Crystal record: Cu2Mo2O7 (P-1)

This crystal was derived from Ag2Mo2O7 (P-1) by replacing Ag by Cu. Relaxed with PBEsol (GPAW) in place of PBEsol (our DFT code), this cell has proportions that differ by 3%, so its geometry is uncertain.

The geometry is from PBEsol (our DFT code, 420 eV cutoff) under symmetry constraints. Values from the hybrid HSE06 (our DFT code) and the machine-learned potential SevenNet-0 follow a separate relaxation.

Computing times, on virtual CPUs of a shared AMD EPYC server
Method | k-points | One run
PBEsol (our DFT code) | 4×3×3 | 47 s on 1 CPU
r2SCAN (our DFT code) | 4×3×3 | 51 s on 1 CPU
PBE0-1/3 (our DFT code) | 3×2×2 | 75 s on 2 CPUs
HSE06 (our DFT code) | 3×2×2 | 57 s on 2 CPUs
SevenNet-0 | n/a | under 1 s on 1 CPU
One run is the wall time to compute the 22-atom cell from scratch, at fixed geometry with those k-points, plus any analysis of its bands, orbitals and charges, which differs between methods. Semilocal runs correct the energies, forces and stresses of PBE0-1/3 (our DFT code) and HSE06 (our DFT code) for a coarse k-mesh, and a single run's time leaves them out.

The HSE06 k-mesh is coarse, which can put its gap about 0.05 eV off.

data_Cu2Mo2O7
_symmetry_space_group_name_H-M 'P-1'
_symmetry_Int_Tables_number 2
_cell_length_a 6.039
_cell_length_b 7.059
_cell_length_c 7.349
_cell_angle_alpha 117.68
_cell_angle_beta 103.64
_cell_angle_gamma 91.04
loop_
_atom_site_label
_atom_site_fract_x
_atom_site_fract_y
_atom_site_fract_z
O1 0.1007 0.903 0.3494
O2 0.0542 0.711 0.5956
O3 0.7516 0.314 0.0127
O4 0.2882 0.5208 0.2677
O5 0.3267 0.2662 0.7247
O6 0.2508 0.078 0.9771
O7 0.5263 0.0865 0.3726
Mo1 0.821 0.0105 0.2924
Mo2 0.36 0.7572 0.2546
Cu1 0.3867 0.2914 0.2988
Cu2 0.1577 0.489 0.6879

Band gap (eV): PBEsol gives 0.48, HSE06 gives 2.22
Formation energy (eV/atom): PBEsol gives −1.532, HSE06 gives −1.486
Volume per atom (Å³): PBEsol gives 12.12, HSE06 gives 13.20, SevenNet-0 gives 12.88
Bulk modulus (GPa): PBEsol gives 61, HSE06 gives 64, SevenNet-0 gives 58
Harmonic-mean electron mass (m_e): PBEsol gives 2.283
Harmonic-mean hole mass (m_e): PBEsol gives 1.91

In PBEsol the gap is indirect; the valence edge is mainly Cu d. PBE0-1/3 typically makes a semiconductor's gap 1.1 eV too wide. The hybrid PBE0-1/3 in our DFT code disagrees on the band gap, giving 3.76 eV.

At 0 K, PBEsol finds no imaginary vibration at the zone centre.